Crystal record: In2GaAlSe3S3 (P1)

This crystal was built from In2GaAlO6 (R3; itself made from In2O3 by substitution) by replacing O by Se, then replacing 50% of the Se by S in an ordered pattern.

How was it computed?
Structure relaxed by PBE in the program GPAW. Also run on that structure: the hybrid HSE06 (our DFT code). Relaxed separately: PBE+D4+SOC (our DFT code).

Computing times, on virtual CPUs of a shared Intel Xeon (Granite Rapids) server
Method | k-points | One run
PBE (GPAW) | 6×6×6 | not given
PBE+D4+SOC (our DFT code) | 6×6×6 | 2.3 min on 16 CPUs
r2SCAN (our DFT code) | 6×6×6 | 3.2 min on 2 CPUs
HSE06 (our DFT code) | 3×3×3 | 10 min on 1 CPU
One run is the wall time to compute the 10-atom cell from scratch, at fixed geometry with those k-points, plus any analysis of its bands, orbitals and charges, which differs between methods.

The HSE06 k-mesh misses a band edge, which was reached by a step of 0.16 eV along the PBE bands. The formation energy's elemental references include the S8 molecule.

Where are the atoms?
data_In2GaAlSe3S3
_symmetry_space_group_name_H-M 'P1'
_symmetry_Int_Tables_number 1
_cell_length_a 6.539
_cell_length_b 6.562
_cell_length_c 6.992
_cell_angle_alpha 89.92
_cell_angle_beta 62.83
_cell_angle_gamma 60.55
loop_
_atom_site_label
_atom_site_fract_x
_atom_site_fract_y
_atom_site_fract_z
S1 0.2168 0.558 0.7362
S2 0.4747 0.9566 0.7393
Se1 0.8159 0.2268 0.7473
Se2 0.7829 0.4404 0.2547
S3 0.1839 0.7748 0.2714
Se3 0.4996 0.0467 0.2651
Al1 0.3157 0.8276 0.5415
Ga1 0.7122 0.1258 0.4598
In1 0.2716 0.3855 0.0782
In2 0.7267 0.6578 0.9065

What is known of its stability?
At 0 K, the machine-learned potential PET-OMat-S finds no imaginary vibration in a supercell of 80 atoms. Its PBE energy of mixing from In2GaAlSe6 and In2GaAlS6 in the R3 structure is +11 meV/atom.

What does the calculation predict?
Band gap (eV): PBE gives 0.07, HSE06 gives 0.88, PBE+D4+SOC gives 0.25
Formation energy (eV/atom): PBE gives −0.581, PBE+D4+SOC gives −0.660
Volume per atom (Å³): PBE gives 22.26, PBE+D4+SOC gives 21.47